Relaxed structures: Sn2GePb

Films of Sn2GePb with (11-20) faces were cut to different thicknesses. Each has the bulk's composition, and bare surfaces. The in-plane lattice was held at the bulk's, and all atoms relaxed.

The (11-20) surface of Sn2GePb (P3m1), 4.6 Å film, relaxed in PBE (VASP):
8
Lattice="7.6584 0 0 0 7.9419 0 0 0 15.2927" pbc="T T F"
Pb 0.629 6.921 5.92
Ge 4.512 1.067 6.416
Sn 3.254 6.82 7.338
Sn 6.922 1.075 7.533
Sn 6.922 5.046 7.76
Sn 3.254 2.849 7.955
Ge 4.512 5.038 8.876
Pb 0.629 2.95 9.372

The (11-20) surface of Sn2GePb (P3m1), 6.9 Å film, relaxed in PBE (VASP):
12
Lattice="7.6584 0 0 0 7.9419 0 0 0 17.5854" pbc="T T F"
Ge 4.802 1.536 6.263
Pb 0.999 5.486 6.355
Sn 2.617 0.077 7.267
Sn 7.093 0.222 7.296
Sn 4.387 2.596 8.793
Pb 1.097 3.318 8.793
Ge 3.106 5.632 8.793
Sn 6.338 5.58 8.793
Sn 2.617 0.077 10.319
Sn 7.093 0.222 10.289
Pb 0.999 5.486 11.23
Ge 4.802 1.536 11.322

The (11-20) surface of Sn2GePb (P3m1), 9.2 Å film, relaxed in PBE (VASP):
16
Lattice="7.6584 0 0 0 7.9419 0 0 0 19.878" pbc="T T F"
Pb 0.486 6.117 6.423
Ge 4.309 1.34 6.844
Sn 6.766 0.573 7.644
Sn 3.122 6.979 7.557
Pb 0.727 3.163 7.919
Ge 4.607 5.125 8.712
Sn 3.462 2.69 9.093
Sn 7.156 5.78 9.377
Sn 7.156 1.809 10.501
Sn 3.462 6.661 10.785
Ge 4.607 1.154 11.166
Pb 0.727 7.134 11.959
Sn 6.766 4.544 12.234
Sn 3.122 3.008 12.321
Ge 4.309 5.311 13.034
Pb 0.486 2.146 13.455
